Orthorhombic Ti5NbIr6 from first principles

Ti5NbIr6 was derived from Ti5NbCo6 (Immm) by replacing Co by Ir.

How was it computed?
The geometry is from r2SCAN (500 eV cutoff) under symmetry constraints. Values from the hybrid HSE06, PBEsol and the machine-learned potential SevenNet-l3i5 follow a separate relaxation.

Computing times, on virtual CPUs of a shared AMD EPYC server
Method | k-points | One run
r2SCAN | 7×7×7 | 95 s on 1 CPU
PBEsol | 7×7×7 | 77 s on 1 CPU
r2SCAN+rVV10 | 7×7×7 | 65 s on 1 CPU
HSE06 | 7×7×7 | 68 s on 12 CPUs
SevenNet-l3i5 | n/a | under 1 s on 1 CPU
One run is the wall time to compute the 12-atom cell from scratch, at fixed geometry with those k-points, plus any analysis of its bands, orbitals and charges, which differs between methods.

HSE06 tends to make a metal's bands too wide and its moments too large, so a GGA is often nearer to measurement. The density of states is a broadened average over interpolated bands, and can be 20% or more from the value at the Fermi level itself.

What does the calculation predict?
Property | r2SCAN | HSE06 | PBEsol | SevenNet-l3i5
Formation energy (eV/atom) | −0.929 | −1.021 | −0.837 | −0.808
Volume per atom (Å³) | 14.99 | 14.83 | 14.72 | 15.35
Bulk modulus (GPa) | 250 | n/a | 255 | 233
Density of states within 0.4 eV of E_F (states/eV per atom) | 0.58 | 0.42 | 0.61 | n/a
Shear modulus (GPa) | 95 | n/a | 103 | 41
Debye temperature from elasticity (K) | 357 | n/a | 369 | 238
Highest phonon at Γ (cm⁻¹) | n/a | n/a | 323 | 231

It has no band gap in r2SCAN, and the states at the Fermi level are mainly Ti d and Ir d. It has none in HSE06 either.

What is known of its stability?
At 0 K, PBEsol finds no imaginary vibration at the zone centre.

Where are the atoms?
The crystal is orthorhombic (Immm). Its primitive cell in fractional coordinates:
a, b, c = 4.185, 7.023, 7.358 Å; α, β, γ = 118.5°, 106.52°, 90°
Ti 0 0 0
Ti 0.6448 0.6448 0.2895
Ti 0.3552 0.3552 0.7105
Ti 0.3152 0.8152 0.6304
Ti 0.6848 0.1848 0.3696
Ir 0.5 0.7851 0
Ir 0.5 0.2149 0
Ir 0.8319 0.0596 0.6637
Ir 0.1681 0.9404 0.3363
Ir 0.8319 0.6041 0.6637
Ir 0.1681 0.3959 0.3363
Nb 0 0.5 0